Orthorhombic Co2IrRhAl4 from first principles

This crystal was modelled from Ru2IrRhAl4 (Pmm2; itself made from RuAl by substitution) by replacing Ru by Co.

Method
The geometry is from PBE (GPAW, 650 eV cutoff) under symmetry constraints. Single-point runs followed with r2SCAN (VASP). Values from the machine-learned potential MACE-MPA-0 follow a separate relaxation.

Computing times, on virtual CPUs of a shared server
Method | k-points | One run
PBE (GPAW) | 13×9×5 | 5.1 min on 8 CPUs
r2SCAN (VASP) | 13×9×5 | not given
MACE-MPA-0 | n/a | under 1 s on 1 CPU
One run is the wall time to compute the 8-atom cell from scratch, at fixed geometry with those k-points, plus any analysis of its bands, orbitals and charges, which differs between methods.

The density of states is a broadened average over interpolated bands, and can be 20% or more from the value at the Fermi level itself. The spins were started parallel, and another order may lie lower.

Properties
Property | Method and value
Formation energy (eV/atom) | PBE gives −0.770, MACE-MPA-0 gives −0.802
Spin moment per atom (μB) | PBE gives 0.03, r2SCAN gives 0.11
Volume per atom (Å³) | PBE gives 12.75, MACE-MPA-0 gives 12.68
Bulk modulus (GPa) | MACE-MPA-0 gives 208
Density of states at E_F (states/eV per atom) | PBE gives 0.37, r2SCAN gives 0.32

It has no band gap in PBE, and the states at the Fermi level are mainly Co d.

Stability
At 0 K, MACE-MPA-0 finds no imaginary vibration in a supercell of 64 atoms.

Structure
The crystal is orthorhombic (Pmm2). Its primitive cell in POSCAR format:
Co2IrRhAl4
1.0
2.9625 0 0
0 4.1575 0
0 0 8.2837
Al Co Rh Ir
4 2 1 1
Direct
0 0 0.0101
0 0.5 0.7596
0 0 0.49
0 0.5 0.2407
0.5 0.5 0.0031
0.5 0 0.2472
0.5 0.5 0.4958
0.5 0 0.7536